Crystal record: RuTiCN (Amm2)

RuTiCN was modelled from RuMoCN (Amm2; itself made from MoN by substitution) by replacing Mo by Ti.

Method
The geometry is from r2SCAN (our DFT code, 500 eV cutoff) under symmetry constraints. Values from the hybrid HSE06 (our DFT code), PBEsol (our DFT code) and the machine-learned potential PET-OMat-S follow a separate relaxation.

Computing times, on virtual CPUs of a shared AMD EPYC server
Method | k-points | One run
r2SCAN (our DFT code) | 13×8×8 | 86 s on 1 CPU
r2SCAN (VASP) | 13×8×8 | not given
PBEsol (our DFT code) | 13×8×8 | 46 s on 1 CPU
r2SCAN+SOC (our DFT code) | 13×8×8 | 2.1 min on 2 CPUs
HSE06 (our DFT code) | 11×7×7 | 55 s on 6 CPUs
HISS (our DFT code) | 11×7×7 | 73 s on 6 CPUs
PET-OMat-S | n/a | under 1 s on 1 CPU
One run is the wall time to compute the 8-atom cell from scratch, at fixed geometry with those k-points, plus any analysis of its bands, orbitals and charges, which differs between methods.

The formation energy's elemental references include diamond-cubic C. HSE06 tends to make a metal's bands too wide and its moments too large, so a GGA is often nearer to measurement. The density of states is a broadened average over interpolated bands, and can be 20% or more from the value at the Fermi level itself.

Properties
Formation energy (eV/atom): r2SCAN gives −0.358, HSE06 gives −0.272, PBEsol gives −0.368, PET-OMat-S gives −0.283
Volume per atom (Å³): r2SCAN gives 9.88, HSE06 gives 9.73, PBEsol gives 9.65, PET-OMat-S gives 9.88
Density of states at E_F (states/eV per atom): r2SCAN gives 0.62, HSE06 gives 0.25, PBEsol gives 0.64
Highest phonon at Γ (cm⁻¹): PBEsol gives 672, PET-OMat-S gives 648

It has no band gap in r2SCAN, and the states at the Fermi level are mainly Ru d and Ti d. It has none in HSE06 or HISS either.

Stability
At 0 K, PBEsol finds it unstable against strain.

Structure
The crystal is orthorhombic (Amm2). Its primitive cell in POSCAR format:
RuTiCN
1.0
2.8654 0 0
0 2.7605 4.9943
0 -2.7605 4.9943
C N Ti Ru
2 2 2 2
Direct
0.5 0.1762 0.6524
0.5 0.6524 0.1762
0 0.9017 0.4254
0 0.4254 0.9017
0 0.0123 0.0123
0.5 0.7434 0.7434
0.5 0.2587 0.2587
0 0.4966 0.4966